Computed properties of SbTaSe4 (Cm)

SbTaSe4 was derived from SbTaS4 (Cm; itself made from NbSe2 by substitution) by replacing S by Se.

Structure relaxed by PBE+D3(BJ) in the program VASP.

Computing times, on virtual CPUs of a shared server
Method | k-points | One run
PBE+D3(BJ) (VASP) | 12×6×12 | 3.9 min on 2 CPUs
One run is the wall time to compute the 6-atom cell from scratch, at fixed geometry with those k-points, plus any analysis of its bands, orbitals and charges, which differs between methods.

The density of states is a broadened average over interpolated bands, and can be 20% or more from the value at the Fermi level itself.

Property | PBE+D3(BJ)
Formation energy (eV/atom) | −0.382
Volume per atom (Å³) | 24.14
Density of states at E_F (states/eV per atom) | 0.34

It has no band gap in PBE+D3(BJ), and the states at the Fermi level are mainly Se p.

The crystal is monoclinic (Cm). Its primitive cell in extended XYZ format, in Å:
6
Lattice="0 3.56 0 -1.0116 0 6.5408 6.2541 -1.78 -0.2128" pbc="T T T"
Se 1.545 1.78 1.142
Se 4.444 0 0.345
Se 0.976 0 4.751
Se 3.947 1.78 4.128
Sb 5.812 1.78 2.025
Ta -0.742 1.78 5.516